Relaxed structures: ScGa2In3N6

A uniaxial stress strained ScGa2In3N6 along [001]. Positive strain is tensile. Indices refer to the conventional cell of the ordered crystal (C2/m). The atoms and the rest of the lattice relaxed, so that the only stress is the imposed one.

ScGa2In3N6 (C2/m), relaxed in r2SCAN (VASP):
{"group": "C2/m", "cell": {"a": 5.499, "b": 9.564, "c": 5.517, "beta": 109.13}, "sites": [["Ga", "4h", 0, 0.3321, 0.5], ["In", "2b", 0, 0.5, 0], ["In", "4g", 0, 0.1681, 0], ["N", "4i", 0.2355, 0.5, 0.7363], ["N", "8j", 0.2499, 0.3281, 0.2697], ["Sc", "2c", 0, 0, 0.5]]}

ScGa2In3N6 (C2/m), +1% uniaxial strain along [001], relaxed in r2SCAN (VASP):
{"group": "C2/m", "cell": {"a": 5.508, "b": 9.529, "c": 5.573, "beta": 109.6}, "sites": [["Ga", "4h", 0, 0.3322, 0.5], ["In", "2b", 0, 0.5, 0], ["In", "4g", 0, 0.168, 0], ["N", "4i", 0.2346, 0.5, 0.7356], ["N", "8j", 0.2494, 0.1719, 0.7306], ["Sc", "2c", 0, 0, 0.5]]}

ScGa2In3N6 (C2/m), +1% uniaxial strain along [001], relaxed in PBEsol (VASP):
{"group": "C2/m", "cell": {"a": 5.491, "b": 9.503, "c": 5.556, "beta": 109.57}, "sites": [["Ga", "4h", 0, 0.3324, 0.5], ["In", "2b", 0, 0.5, 0], ["In", "4g", 0, 0.1681, 0], ["N", "4i", 0.2346, 0.5, 0.7349], ["N", "8j", 0.2491, 0.1718, 0.7299], ["Sc", "2c", 0, 0, 0.5]]}

ScGa2In3N6 (C2/m), +2% uniaxial strain along [001], relaxed in r2SCAN (VASP):
{"group": "C2/m", "cell": {"a": 5.519, "b": 9.495, "c": 5.628, "beta": 110.11}, "sites": [["Ga", "4h", 0, 0.3324, 0.5], ["In", "2b", 0, 0.5, 0], ["In", "4g", 0, 0.168, 0], ["N", "4i", 0.2337, 0.5, 0.7348], ["N", "8j", 0.2487, 0.172, 0.731], ["Sc", "2c", 0, 0, 0.5]]}

ScGa2In3N6 (C2/m), +2% uniaxial strain along [001], relaxed in PBEsol (VASP):
{"group": "C2/m", "cell": {"a": 5.501, "b": 9.47, "c": 5.611, "beta": 110.05}, "sites": [["Ga", "4h", 0, 0.3325, 0.5], ["In", "2b", 0, 0.5, 0], ["In", "4g", 0, 0.168, 0], ["N", "4i", 0.2337, 0.5, 0.7341], ["N", "8j", 0.2484, 0.1718, 0.7302], ["Sc", "2c", 0, 0, 0.5]]}

ScGa2In3N6 (C2/m), +3% uniaxial strain along [001], relaxed in r2SCAN (VASP):
{"group": "C2/m", "cell": {"a": 5.533, "b": 9.462, "c": 5.683, "beta": 110.66}, "sites": [["Ga", "4h", 0, 0.3325, 0.5], ["In", "2b", 0, 0.5, 0], ["In", "4g", 0, 0.1679, 0], ["N", "4i", 0.2328, 0.5, 0.7338], ["N", "8j", 0.2478, 0.1721, 0.7316], ["Sc", "2c", 0, 0, 0.5]]}

ScGa2In3N6 (C2/m), +3% uniaxial strain along [001], relaxed in PBEsol (VASP):
{"group": "C2/m", "cell": {"a": 5.513, "b": 9.439, "c": 5.666, "beta": 110.57}, "sites": [["Ga", "4h", 0, 0.3326, 0.5], ["In", "2b", 0, 0.5, 0], ["In", "4g", 0, 0.1679, 0], ["N", "4i", 0.2329, 0.5, 0.7334], ["N", "8j", 0.2476, 0.1719, 0.7307], ["Sc", "2c", 0, 0, 0.5]]}

ScGa2In3N6 (C2/m), +3% uniaxial strain along [001], other dimensions held, relaxed in r2SCAN (VASP):
{"group": "C2/m", "cell": {"a": 5.518, "b": 9.563, "c": 5.683, "beta": 109.66}, "sites": [["Ga", "4h", 0, 0.3321, 0.5], ["In", "2b", 0, 0.5, 0], ["In", "4g", 0, 0.1683, 0], ["N", "4i", 0.2354, 0.5, 0.7361], ["N", "8j", 0.2498, 0.1719, 0.7305], ["Sc", "2c", 0, 0, 0.5]]}

ScGa2In3N6 (C2/m), +3% uniaxial strain along [001], other dimensions held, relaxed in PBEsol (VASP):
{"group": "C2/m", "cell": {"a": 5.502, "b": 9.538, "c": 5.666, "beta": 109.65}, "sites": [["Ga", "4h", 0, 0.3322, 0.5], ["In", "2b", 0, 0.5, 0], ["In", "4g", 0, 0.1683, 0], ["N", "4i", 0.2353, 0.5, 0.7355], ["N", "8j", 0.2495, 0.1718, 0.7297], ["Sc", "2c", 0, 0, 0.5]]}
